Relaxed structures: NbRh

The amount of In in NbRh was varied, by putting it in place of one Nb atom in cells of 32, 16 and 8 atoms. In each cell the atoms and the lattice relaxed.

NbRh (P4/mmm), relaxed in AM05 (Quantum ESPRESSO):
{"group": "P4/mmm", "cell": {"a": 2.827, "c": 3.826}, "sites": [["Nb", "1a", 0, 0, 0], ["Rh", "1d", 0.5, 0.5, 0.5]]}

NbRh (P4/mmm), relaxed in rMS-RPBEl (VASP):
{"group": "P4/mmm", "cell": {"a": 2.842, "c": 3.854}, "sites": [["Nb", "1a", 0, 0, 0], ["Rh", "1d", 0.5, 0.5, 0.5]]}

In substituting for Nb in NbRh (P4/mmm), 6.25% In, relaxed in r2SCAN (our DFT code):
{"group": "I4/mmm", "cell": {"a": 8.093, "c": 15.329}, "sites": [["In", "2a", 0, 0, 0], ["Nb", "2b", 0, 0, 0.5], ["Nb", "4c", 0, 0.5, 0], ["Nb", "4d", 0, 0.5, 0.25], ["Nb", "4e", 0, 0, 0.2487], ["Nb", "8f", 0.25, 0.25, 0.25], ["Nb", "8h", 0.243, 0.243, 0.5], ["Rh", "16n", 0, 0.249, 0.3745], ["Rh", "16n", 0, 0.2524, 0.1237]]}

In substituting for Nb in NbRh (P4/mmm), 6.25% In, relaxed in PBEsol (our DFT code):
{"group": "I4/mmm", "cell": {"a": 8.033, "c": 15.264}, "sites": [["In", "2a", 0, 0, 0], ["Nb", "2b", 0, 0, 0.5], ["Nb", "4c", 0, 0.5, 0], ["Nb", "4d", 0, 0.5, 0.25], ["Nb", "4e", 0, 0, 0.249], ["Nb", "8f", 0.25, 0.25, 0.25], ["Nb", "8h", 0.2434, 0.2434, 0.5], ["Rh", "16n", 0, 0.2491, 0.3747], ["Rh", "16n", 0, 0.2524, 0.1243]]}

In substituting for Nb in NbRh (P4/mmm), 6.25% In, relaxed in HSE06 (our DFT code):
{"group": "I4/mmm", "cell": {"a": 8.05, "c": 15.272}, "sites": [["In", "2a", 0, 0, 0], ["Nb", "2b", 0, 0, 0.5], ["Nb", "4c", 0, 0.5, 0], ["Nb", "4d", 0, 0.5, 0.25], ["Nb", "4e", 0, 0, 0.2484], ["Nb", "8f", 0.25, 0.25, 0.25], ["Nb", "8h", 0.2425, 0.2425, 0.5], ["Rh", "16n", 0, 0.2487, 0.3745], ["Rh", "16n", 0, 0.2525, 0.1229]]}

In substituting for Nb in NbRh (P4/mmm), 12.5% In, relaxed in r2SCAN (our DFT code):
{"group": "I4/mmm", "cell": {"a": 8.131, "c": 7.624}, "sites": [["In", "2a", 0, 0, 0], ["Nb", "2b", 0, 0, 0.5], ["Nb", "4c", 0, 0.5, 0], ["Nb", "8h", 0.2408, 0.2408, 0.5], ["Rh", "16n", 0, 0.2517, 0.2467]]}

In substituting for Nb in NbRh (P4/mmm), 12.5% In, relaxed in PBEsol (our DFT code):
{"group": "I4/mmm", "cell": {"a": 8.067, "c": 7.598}, "sites": [["In", "2a", 0, 0, 0], ["Nb", "2b", 0, 0, 0.5], ["Nb", "4c", 0, 0.5, 0], ["Nb", "8h", 0.2414, 0.2414, 0.5], ["Rh", "16n", 0, 0.2518, 0.2478]]}

In substituting for Nb in NbRh (P4/mmm), 12.5% In, relaxed in HSE06 (our DFT code):
{"group": "I4/mmm", "cell": {"a": 8.097, "c": 7.582}, "sites": [["In", "2a", 0, 0, 0], ["Nb", "2b", 0, 0, 0.5], ["Nb", "4c", 0, 0.5, 0], ["Nb", "8h", 0.2398, 0.2398, 0.5], ["Rh", "16n", 0, 0.2518, 0.2457]]}

In substituting for Nb in NbRh (P4/mmm), 25% In, relaxed in r2SCAN (our DFT code):
{"group": "I4/mmm", "cell": {"a": 5.803, "c": 7.548}, "sites": [["In", "2a", 0, 0, 0], ["Nb", "2b", 0, 0, 0.5], ["Nb", "4c", 0, 0.5, 0], ["Rh", "8f", 0.25, 0.25, 0.25]]}

In substituting for Nb in NbRh (P4/mmm), 25% In, relaxed in PBEsol (our DFT code):
{"group": "I4/mmm", "cell": {"a": 5.758, "c": 7.523}, "sites": [["In", "2a", 0, 0, 0], ["Nb", "2b", 0, 0, 0.5], ["Nb", "4c", 0, 0.5, 0], ["Rh", "8f", 0.25, 0.25, 0.25]]}

In substituting for Nb in NbRh (P4/mmm), 25% In, relaxed in AM05 (Quantum ESPRESSO):
{"group": "I4/mmm", "cell": {"a": 5.75, "c": 7.51}, "sites": [["In", "2a", 0, 0, 0], ["Nb", "2b", 0, 0, 0.5], ["Nb", "4c", 0, 0.5, 0], ["Rh", "8f", 0.25, 0.25, 0.25]]}

In substituting for Nb in NbRh (P4/mmm), 25% In, relaxed in rMS-RPBEl (VASP):
{"group": "I4/mmm", "cell": {"a": 5.791, "c": 7.557}, "sites": [["In", "2a", 0, 0, 0], ["Nb", "2b", 0, 0, 0.5], ["Nb", "4c", 0, 0.5, 0], ["Rh", "8f", 0.25, 0.25, 0.25]]}

In substituting for Nb in NbRh (P4/mmm), 25% In, relaxed in r2SCAN+SOC (our DFT code):
{"group": "I4/mmm", "cell": {"a": 5.803, "c": 7.55}, "sites": [["In", "2a", 0, 0, 0], ["Nb", "2b", 0, 0, 0.5], ["Nb", "4c", 0, 0.5, 0], ["Rh", "8f", 0.25, 0.25, 0.25]]}

In substituting for Nb in NbRh (P4/mmm), 25% In, relaxed in HSE06 (our DFT code):
{"group": "I4/mmm", "cell": {"a": 5.782, "c": 7.507}, "sites": [["In", "2a", 0, 0, 0], ["Nb", "2b", 0, 0, 0.5], ["Nb", "4c", 0, 0.5, 0], ["Rh", "8f", 0.25, 0.25, 0.25]]}

In substituting for Nb in NbRh (P4/mmm), 25% In, relaxed in LDA (SIESTA):
{"group": "I4/mmm", "cell": {"a": 5.729, "c": 7.483}, "sites": [["In", "2a", 0, 0, 0], ["Nb", "2b", 0, 0, 0.5], ["Nb", "4c", 0, 0.5, 0], ["Rh", "8f", 0.25, 0.25, 0.25]]}
